As2S2Te (I4/mmm)

As2S2Te was built from Bi2O2Te (I4/mmm) by replacing O by S, then replacing Bi by Sb, then replacing Sb by As.

Structure relaxed by r2SCAN in the program VASP. Relaxed separately: PBEsol (VASP).

Computing times, on virtual CPUs of a shared Intel Xeon server
Method | k-points | One run
r2SCAN (VASP) | 9×9×9 | not given
r2SCAN (GPAW) | 9×9×9 | 2.3 min on 8 CPUs
PBEsol (VASP) | 9×9×9 | not given
r2SCAN+rVV10 (VASP) | 9×9×9 | not given
r2SCAN-L (VASP) | 9×9×9 | not given
HSE06 (VASP) | 5×5×5 | not given
One run is the wall time to compute the 5-atom cell from scratch, at fixed geometry with those k-points, plus any analysis of its bands, orbitals and charges, which differs between methods.

A machine-learned potential finds that this structure, once disturbed, distorts and gains at least 273 meV per atom. The formation energy's elemental references include the S8 molecule. The density of states is a broadened average over interpolated bands, and can be 20% or more from the value at the Fermi level itself.

Method | Formation energy (eV/atom) | Volume per atom (Å³) | Density of states at E_F (states/eV per atom)
r2SCAN | 0.309 | 22.17 | 0.30
PBEsol | 0.185 | 20.91 | 0.21

It has no band gap in r2SCAN, and the states at the Fermi level are mainly Te p. The machine-learned potential SevenNet-l3i5 has no result, as it relaxes the crystal to another structure.

In r2SCAN it is unstable against its elements.

data_As2S2Te
_symmetry_space_group_name_H-M 'I4/mmm'
_symmetry_Int_Tables_number 139
_cell_length_a 4.355
_cell_length_b 4.355
_cell_length_c 11.69
_cell_angle_alpha 90
_cell_angle_beta 90
_cell_angle_gamma 90
loop_
_atom_site_label
_atom_site_fract_x
_atom_site_fract_y
_atom_site_fract_z
S1 0 0.5 0.25
Te1 0 0 0
As1 0 0 0.3536